Relaxed structures: Ga5As3Sb2

In Ga5As3Sb2, every Ga atom was replaced by Al or In. Each began in the structure of Ga5As3Sb2, and the atoms and the lattice relaxed within its symmetry.

Ga5As3Sb2 (Imm2), relaxed in r2SCAN (our DFT code):
{"group": "Imm2", "cell": {"a": 4.146, "b": 20.734, "c": 5.832}, "sites": [["As", "2a", 0, 0, 0.2474], ["As", "4d", 0, 0.4062, 0.2497], ["Ga", "2b", 0, 0.5, 0.9874], ["Ga", "4d", 0, 0.0938, 0.9873], ["Ga", "4d", 0, 0.3072, 0.0201], ["Sb", "4d", 0, 0.1975, 0.2505]]}

Ga5As3Sb2 (Imm2), relaxed in PBEsol (our DFT code):
{"group": "Imm2", "cell": {"a": 4.137, "b": 20.689, "c": 5.819}, "sites": [["As", "2b", 0, 0.5, 0.7523], ["As", "4d", 0, 0.0937, 0.75], ["Ga", "2a", 0, 0, 0.0131], ["Ga", "4d", 0, 0.1927, 0.9796], ["Ga", "4d", 0, 0.4062, 0.0128], ["Sb", "4d", 0, 0.3024, 0.7499]]}

Ga5As3Sb2 (Imm2), relaxed in BEEF-vdW (VASP):
{"group": "Imm2", "cell": {"a": 4.23, "b": 21.148, "c": 5.95}, "sites": [["As", "2b", 0, 0.5, 0.7526], ["As", "4d", 0, 0.094, 0.7503], ["Ga", "2a", 0, 0, 0.0124], ["Ga", "4d", 0, 0.1931, 0.9805], ["Ga", "4d", 0, 0.4062, 0.0123], ["Sb", "4d", 0, 0.3025, 0.7493]]}

Ga5As3Sb2 (Imm2), relaxed in WC (SIESTA):
{"group": "Imm2", "cell": {"a": 4.164, "b": 20.823, "c": 5.856}, "sites": [["As", "2a", 0, 0, 0.752], ["As", "4d", 0, 0.4062, 0.7498], ["Ga", "2b", 0, 0.5, 0.0127], ["Ga", "4d", 0, 0.0938, 0.0125], ["Ga", "4d", 0, 0.3071, 0.9802], ["Sb", "4d", 0, 0.1976, 0.7501]]}

Al5As3Sb2 (Imm2), relaxed in BEEF-vdW (VASP):
{"group": "Imm2", "cell": {"a": 4.206, "b": 21.08, "c": 5.924}, "sites": [["Al", "2a", 0, 0, 0.0126], ["Al", "4d", 0, 0.1924, 0.9788], ["Al", "4d", 0, 0.4069, 0.0133], ["As", "2b", 0, 0.5, 0.7516], ["As", "4d", 0, 0.0932, 0.7498], ["Sb", "4d", 0, 0.3028, 0.751]]}

In5As3Sb2 (Imm2), relaxed in r2SCAN (our DFT code) (doubtful: two programs disagree under PBEsol):
{"group": "Imm2", "cell": {"a": 4.45, "b": 22.271, "c": 6.268}, "sites": [["As", "2b", 0, 0.5, 0.248], ["As", "4d", 0, 0.0939, 0.2504], ["In", "2a", 0, 0, 0.9869], ["In", "4d", 0, 0.1932, 0.0197], ["In", "4d", 0, 0.4058, 0.9879], ["Sb", "4d", 0, 0.3024, 0.2496]]}

In5As3Sb2 (Imm2), relaxed in PBEsol (our DFT code) (doubtful: two programs disagree under PBEsol):
{"group": "Imm2", "cell": {"a": 4.432, "b": 22.166, "c": 6.237}, "sites": [["As", "2b", 0, 0.5, 0.2481], ["As", "4d", 0, 0.0938, 0.2507], ["In", "2a", 0, 0, 0.9866], ["In", "4d", 0, 0.1931, 0.0195], ["In", "4d", 0, 0.4057, 0.988], ["Sb", "4d", 0, 0.3023, 0.2494]]}

In5As3Sb2 (Imm2), relaxed in BEEF-vdW (VASP):
{"group": "Imm2", "cell": {"a": 4.542, "b": 22.718, "c": 6.392}, "sites": [["As", "2a", 0, 0, 0.248], ["As", "4d", 0, 0.406, 0.2506], ["In", "2b", 0, 0.5, 0.9874], ["In", "4d", 0, 0.0943, 0.9885], ["In", "4d", 0, 0.3068, 0.0186], ["Sb", "4d", 0, 0.1978, 0.2497]]}

In5As3Sb2 (Imm2), relaxed in WC (SIESTA):
{"group": "Imm2", "cell": {"a": 4.449, "b": 22.261, "c": 6.262}, "sites": [["As", "2b", 0, 0.5, 0.2483], ["As", "4d", 0, 0.0939, 0.2508], ["In", "2a", 0, 0, 0.987], ["In", "4d", 0, 0.1933, 0.0191], ["In", "4d", 0, 0.4057, 0.9883], ["Sb", "4d", 0, 0.3023, 0.2493]]}

Al5As3Sb2 (Imm2), held on the lattice of Ga5As3Sb2, relaxed in r2SCAN (our DFT code):
{"group": "Imm2", "cell": {"a": 4.146, "b": 20.734, "c": 5.832}, "sites": [["Al", "2a", 0, 0, 0.9869], ["Al", "4d", 0, 0.1923, 0.0216], ["Al", "4d", 0, 0.407, 0.9862], ["As", "2b", 0, 0.5, 0.2488], ["As", "4d", 0, 0.0931, 0.2505], ["Sb", "4d", 0, 0.3029, 0.2488]]}

Al5As3Sb2 (Imm2), held on the lattice of Ga5As3Sb2, relaxed in PBEsol (our DFT code):
{"group": "Imm2", "cell": {"a": 4.137, "b": 20.688, "c": 5.819}, "sites": [["Al", "2a", 0, 0, 0.9863], ["Al", "4d", 0, 0.1922, 0.0218], ["Al", "4d", 0, 0.4069, 0.9862], ["As", "2b", 0, 0.5, 0.2492], ["As", "4d", 0, 0.0929, 0.2508], ["Sb", "4d", 0, 0.3029, 0.2484]]}

Al5As3Sb2 (Imm2), held on the lattice of Ga5As3Sb2, relaxed in BEEF-vdW (VASP):
{"group": "Imm2", "cell": {"a": 4.23, "b": 21.148, "c": 5.95}, "sites": [["Al", "2a", 0, 0, 0.9876], ["Al", "4d", 0, 0.1924, 0.0207], ["Al", "4d", 0, 0.4068, 0.9867], ["As", "2b", 0, 0.5, 0.2483], ["As", "4d", 0, 0.0933, 0.2502], ["Sb", "4d", 0, 0.3028, 0.2494]]}
